MgHg4Zn2S7 (Imm2)

This crystal was modelled from MgCd4Zn2Te7 (Imm2; itself made from CdTe by substitution) by replacing Cd by Hg, then replacing Te by S.

r2SCAN: meta-GGA DFT (VASP), gave the structure
HSE06: hybrid DFT (VASP), at the r2SCAN geometry
PBEsol: plane-wave DFT (VASP), relaxed for itself

Computing times, on virtual CPUs of a shared Intel Xeon server
Method | k-points | One run
r2SCAN (VASP) | 7×7×7 | 5.4 min on 16 CPUs
PBEsol (VASP) | 7×7×7 | 3.5 min on 6 CPUs
HSE06 (VASP) | 4×4×4 | 30 min on 16 CPUs
One run is the wall time to compute the 14-atom cell from scratch, at fixed geometry with those k-points, plus any analysis of its bands, orbitals and charges, which differs between methods.

Spin-orbit coupling is left out of the properties listed below, though the crystal holds Hg. The formation energy's elemental references include the S8 molecule.

data_MgHg4Zn2S7
_symmetry_space_group_name_H-M 'Imm2'
_symmetry_Int_Tables_number 44
_cell_length_a 4.031
_cell_length_b 4.035
_cell_length_c 40.602
_cell_angle_alpha 90
_cell_angle_beta 90
_cell_angle_gamma 90
loop_
_atom_site_label
_atom_site_fract_x
_atom_site_fract_y
_atom_site_fract_z
Mg1 0 0 0.0043
Zn1 0 0 0.2852
Zn2 0 0 0.5694
Hg1 0 0 0.4318
Hg2 0 0 0.8544
Hg3 0 0 0.716
Hg4 0 0 0.1386
S1 0 0.5 0.3932
S2 0.5 0 0.3157
S3 0 0.5 0.255
S4 0.5 0 0.1774
S5 0 0.5 0.0999
S6 0.5 0 0.0386
S7 0.5 0 0.4707

Property | Method and value
Band gap (eV) | r2SCAN gives 0.73, HSE06 gives 1.35, PBEsol gives 0.34
Formation energy (eV/atom) | r2SCAN gives −0.610, PBEsol gives −0.517
Volume per atom (Å³) | r2SCAN gives 23.58, PBEsol gives 23.14
Harmonic-mean electron mass (m_e) | r2SCAN gives 0.108, PBEsol gives 0.062
Harmonic-mean hole mass (m_e) | r2SCAN gives 0.28, PBEsol gives 0.16

In r2SCAN the gap is direct; the valence edge is mainly S p; the conduction edge is mainly Hg s and S s.

At 0 K, the machine-learned potential SevenNet-l3i5+D3(BJ) finds no imaginary vibration in a supercell of 56 atoms.